Crystal record: Mg2GeCrO5 (P4/nmm)

The starting structure is that of Li2TiGeO5 (P4/nmm), with Ti replaced by Cr, and Li replaced by Mg.

Method
VASP relaxed the atoms and the lattice in PBE+U, with PBE PAW potentials (O, Mg, Cr_pv, Ge_d), a 520 eV cutoff, Gaussian smearing of 0.05 eV, U = 3.7 eV on Cr d and 4×4×5 k-points along the computed cell's own vectors. r2SCAN was run once at that geometry, with no U, from the same starting spins. Its potential for Cr has the 3p shell in the core. The spins are collinear and spin–orbit coupling is left out, so no moment has an orbital part. An atom's moment is the part within a sphere round it, so the atoms' moments needn't add up to the cell's. In a test, such moments on V to Ni lay typically 0.2 to 0.4 μB from measured ordered moments. In a test, a search of spin orders like the one below ended with antiparallel spins for three in four known antiferromagnets, and with parallel ones for seven in eight ferromagnets.

Computing times, on virtual CPUs of a shared server
Method | k-points | Work | Runs | Total CPU time
PBE+U (VASP) | 4×4×5 | 1 cell of 18 atoms, relaxed | 5 | 47 min
r2SCAN (VASP) | 4×4×5 | 1 cell of 18 atoms, fixed geometry | 1 | 19 min
A total includes any relaxation, mostly from another method's geometry, and further runs for band edges, spin states, other properties or references, whose cells and meshes can differ.

A machine-learned potential finds that the relaxed structure, once disturbed, distorts and gains about 26 meV per atom or more. In a metal, r2SCAN tends to overstate moments. The PBE+U formation energy is against the pure elements, each relaxed by the same method but with no U on Cr. It includes the fitted corrections of Wang et al. (2021) that the Materials Project uses: −0.687 eV for each O and −1.999 eV for each Cr. In a test on known compounds, such values lay typically 0.05 eV per atom from measured enthalpies, and over 0.18 in one case of ten. It doesn't show whether the crystal is stable against other compounds.

Structure
The crystal is tetragonal, P4/nmm (No. 129, origin choice 1), with a = 6.630 Å, c = 4.854 Å. These and the sites are of the conventional cell, and the computed one has 18 atoms.

Element | Site | Position | Spin moment in PBE+U (μB) | Spin moment in r2SCAN (μB)
O | 8i | 0, 0.2017, 0.2378 | 0.00 | 0.00
O | 2c | 1/2, 0, 0.3497 | 0.04 | 0.06
Mg | 4e | 1/4, 1/4, 1/2 | 0.00 | 0.00
Cr | 2c | 0, 1/2, 0.0996 | 3.71 | 3.63
Ge | 2a | 0, 0, 0 | 0.02 | 0.03

Results
Net spin moment of the 18-atom cell: PBE+U gives 7.98 μB, r2SCAN gives 7.84 μB
Formation energy: PBE+U gives −2.399 eV/atom
Volume: PBE+U gives 11.85 Å³ per atom

In PBE+U the state given has parallel spins, and no gap or one of under 0.1 eV. Its spins started with sizes of 4 μB on Cr. The crystal was first relaxed from a start with parallel spins, and one other pattern of signs was then tried at that geometry. The first state is the one given. The other had antiparallel spins that cancel, and lay within 1 meV per atom of Cr of it, above or below. So small a difference leaves the true order open. The relaxation kept the symmetry of the atoms and their starting spins. Any distortions of under 0.02 Å were then averaged out.